Relaxed structures: Sn2PtS2Se4

In Sn2PtS2Se4, every Sn atom was replaced by Ti, Zr, Nb or Hf. Each began in the structure of Sn2PtS2Se4, and the atoms and the lattice relaxed within its symmetry.

Ti2PtS2Se4 (P3m1), held on the lattice of Sn2PtS2Se4, relaxed in rev-vdW-DF2 (VASP):
{"group": "P3m1", "cell": {"a": 3.773, "c": 16.933}, "sites": [["Pt", "1a", 0, 0, 0.6708], ["S", "1b", "1/3", "2/3", 0.4187], ["S", "1b", "1/3", "2/3", 0.739], ["Se", "1b", "1/3", "2/3", 0.0759], ["Se", "1c", "2/3", "1/3", 0.2583], ["Se", "1c", "2/3", "1/3", 0.5951], ["Se", "1c", "2/3", "1/3", 0.9048], ["Ti", "1a", 0, 0, 0.3471], ["Ti", "1a", 0, 0, 0.9905]]}
